Relaxed structures: TaW2N3

In TaW2N3, one N atom in 24 (site 3 of 6) was replaced by C or O. All runs used one cell of 48 atoms, in which the atoms and the lattice relaxed.

TaW2N3 (P3m1), relaxed in PBEsol:
{"group": "P3m1", "cell": {"a": 2.968, "c": 18.804}, "sites": [["N", "1b", "1/3", "2/3", 0.3219], ["N", "1b", "1/3", "2/3", 0.6567], ["N", "1b", "1/3", "2/3", 0.9902], ["N", "1c", "2/3", "1/3", 0.1573], ["N", "1c", "2/3", "1/3", 0.4888], ["N", "1c", "2/3", "1/3", 0.8243], ["Ta", "1b", "1/3", "2/3", 0.5517], ["Ta", "1c", "2/3", "1/3", 0.3842], ["W", "1b", "1/3", "2/3", 0.2184], ["W", "1b", "1/3", "2/3", 0.8855], ["W", "1c", "2/3", "1/3", 0.052], ["W", "1c", "2/3", "1/3", 0.7191]]}

TaW2N3 (P3m1), relaxed in HISS:
{"group": "P3m1", "cell": {"a": 2.975, "c": 18.627}, "sites": [["N", "1a", 0, 0, 0.1581], ["N", "1a", 0, 0, 0.4885], ["N", "1a", 0, 0, 0.8254], ["N", "1c", "2/3", "1/3", 0.3217], ["N", "1c", "2/3", "1/3", 0.656], ["N", "1c", "2/3", "1/3", 0.9895], ["Ta", "1a", 0, 0, 0.3839], ["Ta", "1c", "2/3", "1/3", 0.5515], ["W", "1a", 0, 0, 0.0522], ["W", "1a", 0, 0, 0.7197], ["W", "1c", "2/3", "1/3", 0.2181], ["W", "1c", "2/3", "1/3", 0.8854]]}

TaW2N3 (P3m1), relaxed in HSE06:
{"group": "P3m1", "cell": {"a": 2.983, "c": 18.696}, "sites": [["N", "1a", 0, 0, 0.1749], ["N", "1a", 0, 0, 0.5113], ["N", "1a", 0, 0, 0.8421], ["N", "1c", "2/3", "1/3", 0.0103], ["N", "1c", "2/3", "1/3", 0.3436], ["N", "1c", "2/3", "1/3", 0.6783], ["Ta", "1a", 0, 0, 0.6161], ["Ta", "1c", "2/3", "1/3", 0.4484], ["W", "1a", 0, 0, 0.2805], ["W", "1a", 0, 0, 0.9478], ["W", "1c", "2/3", "1/3", 0.1147], ["W", "1c", "2/3", "1/3", 0.7819]]}

C substituting for N (site 3 of 6) in TaW2N3 (P3m1), 1 in 24, relaxed in PBEsol:
{"group": "P3m1", "cell": {"a": 5.962, "c": 18.71}, "sites": [["C", "1a", 0, 0, 0.3488], ["N", "1a", 0, 0, 0.007], ["N", "1a", 0, 0, 0.6786], ["N", "1c", "2/3", "1/3", 0.176], ["N", "1c", "2/3", "1/3", 0.511], ["N", "1c", "2/3", "1/3", 0.8439], ["N", "3d", 0.002, 0.501, 0.6776], ["N", "3d", 0.0051, 0.5026, 0.3405], ["N", "3d", 0.0053, 0.5027, 0.0106], ["N", "3d", 0.1604, 0.3208, 0.1761], ["N", "3d", 0.167, 0.3341, 0.842], ["N", "3d", 0.174, 0.3479, 0.5104], ["Ta", "1a", 0, 0, 0.4578], ["Ta", "1c", "2/3", "1/3", 0.6159], ["Ta", "3d", 0.1658, 0.3317, 0.6156], ["Ta", "3d", 0.5008, 0.0015, 0.4459], ["W", "1a", 0, 0, 0.1121], ["W", "1a", 0, 0, 0.7822], ["W", "1c", "2/3", "1/3", 0.2808], ["W", "1c", "2/3", "1/3", 0.95], ["W", "3d", 0.0026, 0.5013, 0.1162], ["W", "3d", 0.1634, 0.3268, 0.2814], ["W", "3d", 0.1683, 0.3366, 0.9474], ["W", "3d", 0.501, 0.002, 0.7817]]}

O substituting for N (site 3 of 6) in TaW2N3 (P3m1), 1 in 24, relaxed in PBEsol:
{"group": "P3m1", "cell": {"a": 5.915, "c": 18.918}, "sites": [["N", "1a", 0, 0, 0.0116], ["N", "1a", 0, 0, 0.6799], ["N", "1c", "2/3", "1/3", 0.175], ["N", "1c", "2/3", "1/3", 0.5089], ["N", "1c", "2/3", "1/3", 0.8423], ["N", "3d", 0.1679, 0.3358, 0.8432], ["N", "3d", 0.168, 0.336, 0.514], ["N", "3d", 0.1714, 0.3428, 0.1748], ["N", "3d", 0.5006, 0.0012, 0.3425], ["N", "3d", 0.5012, 0.0024, 0.0086], ["N", "3d", 0.5031, 0.0062, 0.6786], ["O", "1a", 0, 0, 0.3456], ["Ta", "1a", 0, 0, 0.4545], ["Ta", "1c", "2/3", "1/3", 0.6128], ["Ta", "3d", 0.0056, 0.5028, 0.4475], ["Ta", "3d", 0.1668, 0.3335, 0.6179], ["W", "1a", 0, 0, 0.1166], ["W", "1a", 0, 0, 0.7828], ["W", "1c", "2/3", "1/3", 0.2799], ["W", "1c", "2/3", "1/3", 0.9467], ["W", "3d", 0.0001, 0.5001, 0.7815], ["W", "3d", 0.1652, 0.3303, 0.9479], ["W", "3d", 0.1684, 0.3369, 0.2788], ["W", "3d", 0.5007, 0.0013, 0.1126]]}

O substituting for N (site 3 of 6) in TaW2N3 (P3m1), 1 in 24, relaxed in r2SCAN:
{"group": "P3m1", "cell": {"a": 5.948, "c": 18.96}, "sites": [["N", "1a", 0, 0, 0.0122], ["N", "1a", 0, 0, 0.6794], ["N", "1c", "2/3", "1/3", 0.1746], ["N", "1c", "2/3", "1/3", 0.5087], ["N", "1c", "2/3", "1/3", 0.8414], ["N", "3d", 0.1673, 0.3346, 0.5145], ["N", "3d", 0.1675, 0.335, 0.8432], ["N", "3d", 0.1714, 0.3429, 0.1748], ["N", "3d", 0.5015, 0.0031, 0.3431], ["N", "3d", 0.5016, 0.0031, 0.0086], ["N", "3d", 0.5036, 0.0072, 0.6784], ["O", "1a", 0, 0, 0.346], ["Ta", "1a", 0, 0, 0.4542], ["Ta", "1c", "2/3", "1/3", 0.6124], ["Ta", "3d", 0.0061, 0.5031, 0.4478], ["Ta", "3d", 0.1672, 0.3343, 0.6181], ["W", "1a", 0, 0, 0.1168], ["W", "1a", 0, 0, 0.7824], ["W", "1c", "2/3", "1/3", 0.2797], ["W", "1c", "2/3", "1/3", 0.946], ["W", "3d", 0.0017, 0.5008, 0.7813], ["W", "3d", 0.1644, 0.3287, 0.9479], ["W", "3d", 0.1688, 0.3375, 0.2788], ["W", "3d", 0.5006, 0.0012, 0.1123]]}
